Crystal record: YAl2In2N5 (Immm)

This crystal was built from YSc2In2N5 (Immm; itself made from ScN by substitution) by replacing Sc by Al.

Method
The geometry is from r2SCAN (our DFT code, 500 eV cutoff) under symmetry constraints. Values from PBE (VASP) and the machine-learned potential PET-OMat-S follow a separate relaxation.

Computing times, on virtual CPUs of a shared Intel Xeon (Granite Rapids) server
Method | k-points | One run
r2SCAN (our DFT code) | 10×10×10 | 2.3 min on 2 CPUs
r2SCAN (VASP) | 10×10×10 | not given
PBE (VASP) | 10×10×10 | not given
PET-OMat-S | n/a | under 1 s on 1 CPU
One run is the wall time to compute the 10-atom cell from scratch, at fixed geometry with those k-points, plus any analysis of its bands, orbitals and charges, which differs between methods.

A machine-learned potential finds that this structure, once disturbed, distorts and gains at least 161 meV per atom.

Structure
The crystal is orthorhombic (Immm). Its primitive cell in fractional coordinates:
a, b, c = 3.163, 4.602, 8.389 Å; α, β, γ = 105.92°, 100.87°, 90°
N 0.6851 0.1851 0.3702
N 0.105 0.605 0.21
N 0.5 0 0
N 0.895 0.395 0.79
N 0.3149 0.8149 0.6298
Al 0.0994 0.0994 0.1987
Al 0.9006 0.9006 0.8013
Y 0.5 0.5 0
In 0.701 0.701 0.4021
In 0.299 0.299 0.5979

Properties
Property | r2SCAN | PBE | PET-OMat-S
Band gap (eV) | 1.65 | 0.98 | n/a
Formation energy (eV/atom) | −0.680 | −0.477 | −0.531
Volume per atom (Å³) | 11.52 | 11.79 | 11.77
Harmonic-mean electron mass (m_e) | 0.181 | 0.141 | n/a
Harmonic-mean hole mass (m_e) | 0.53 | 0.53 | n/a

In r2SCAN the gap is indirect; the valence edge is mainly N p; the conduction edge is mainly N s and Al s.

Stability
At 0 K, PET-OMat-S finds it unstable, with imaginary vibration at the zone centre (down to 241i cm⁻¹).